Crystal record: CuNi3Sn2Bi (Cm)

The starting structure is that of Ni3Sn4 (C2/m), with 1/4 of the Sn replaced by Cu and 1/4 of the Sn replaced by Bi in one ordered arrangement.

Method
PBEsol: plane-wave DFT (VASP), gave the structure
PET-OMat-S: machine-learned potential, relaxed for itself

Computing times, on virtual CPUs of a shared server
Method | k-points | One run
PBEsol (VASP) | 11×11×8 | 2.5 min on 12 CPUs
revTPSS (VASP) | 11×11×8 | 9.2 min on 12 CPUs
PET-OMat-S | n/a | under 1 s on 1 CPU
One run is the wall time to compute the 7-atom cell from scratch, at fixed geometry with those k-points, plus any analysis of its bands, orbitals and charges, which differs between methods.

The density of states is a broadened average over interpolated bands, and can be 20% or more from the value at the Fermi level itself. The properties listed below are for a state with no moment on Ni.

Structure
The crystal is monoclinic (Cm). Its primitive cell in fractional coordinates:
a, b, c = 6.286, 6.286, 5.225 Å; α, β, γ = 107.67°, 107.67°, 37.03°
Ni 0.9915 0.9915 0.9764
Ni 0.2055 0.2055 0.356
Ni 0.7881 0.7881 0.6688
Cu 0.8283 0.8283 0.213
Sn 0.4253 0.4253 0.6382
Sn 0.5673 0.5673 0.286
Bi 0.194 0.194 0.8615

Properties
Formation energy (eV/atom): PBEsol gives −0.071, PET-OMat-S gives −0.032
Volume per atom (Å³): PBEsol gives 16.83, PET-OMat-S gives 17.52
Bulk modulus (GPa): PET-OMat-S gives 96
Density of states at E_F (states/eV per atom): PBEsol gives 0.51

It has no band gap in PBEsol.

Stability
At 0 K, PET-OMat-S finds no imaginary vibration in a supercell of 56 atoms.